CsBiCl6 (R-3m)

This crystal was modelled from CsSbCl6 (R-3m) by replacing Sb by Bi.

Method
We optimised the atoms and lattice with plane-wave HSE06 in VASP, keeping the symmetry. For comparison we relaxed it with r2SCAN (VASP) and the machine-learned potential PET-MAD-S 1.6.

Computing times, on virtual CPUs of a shared Intel Xeon server
Method | k-points | One run
HSE06 (VASP) | 3×3×3 | not given
r2SCAN (VASP) | 4×4×4 | not given
MS2 (GPAW) | 4×4×4 | 6.4 min on 2 CPUs
rMGGAC (VASP) | 4×4×4 | not given
PBE0 (VASP) | 3×3×3 | not given
PET-MAD-S 1.6 | n/a | under 1 s on 1 CPU
One run is the wall time to compute the 8-atom cell from scratch, at fixed geometry with those k-points, plus any analysis of its bands, orbitals and charges, which differs between methods. Semilocal runs correct the energies, forces and stresses of HSE06 (VASP) for a coarse k-mesh, and a single run's time leaves them out.

A machine-learned potential finds that this structure, once disturbed, distorts and gains at least 14 meV per atom. Spin-orbit coupling is left out of the properties listed below, though the crystal holds Bi.

Properties
Band gap (eV): HSE06 gives 1.88, r2SCAN gives 0.76
Formation energy (eV/atom): HSE06 gives −0.963, r2SCAN gives −1.109, PET-MAD-S 1.6 gives −1.142
Volume per atom (Å³): HSE06 gives 36.58, r2SCAN gives 34.73, PET-MAD-S 1.6 gives 34.77
Harmonic-mean electron mass (m_e): r2SCAN gives 0.602
Highest TO phonon at Γ (cm⁻¹): PET-MAD-S 1.6 gives 296

In HSE06 the gap is indirect; the conduction edge is mainly Cl p and Bi s. PBE0 typically makes a semiconductor's gap 0.5 eV too wide. The hybrid PBE0 in the program VASP disagrees on the band gap, giving 2.59 eV.

Stability
At 0 K, PBEsol in the program VASP finds it unstable, with imaginary vibration at the zone centre (down to 34i cm⁻¹).

Structure
data_CsBiCl6
_symmetry_space_group_name_H-M 'R-3m'
_symmetry_Int_Tables_number 166
_cell_length_a 7.194
_cell_length_b 7.194
_cell_length_c 19.588
_cell_angle_alpha 90
_cell_angle_beta 90
_cell_angle_gamma 120
loop_
_atom_site_label
_atom_site_fract_x
_atom_site_fract_y
_atom_site_fract_z
Cl1 0.0095 0.5048 0.0934
Bi1 0 0 0.5
Cs1 0 0 0

Bi has 6 Cl at 2.48 Å.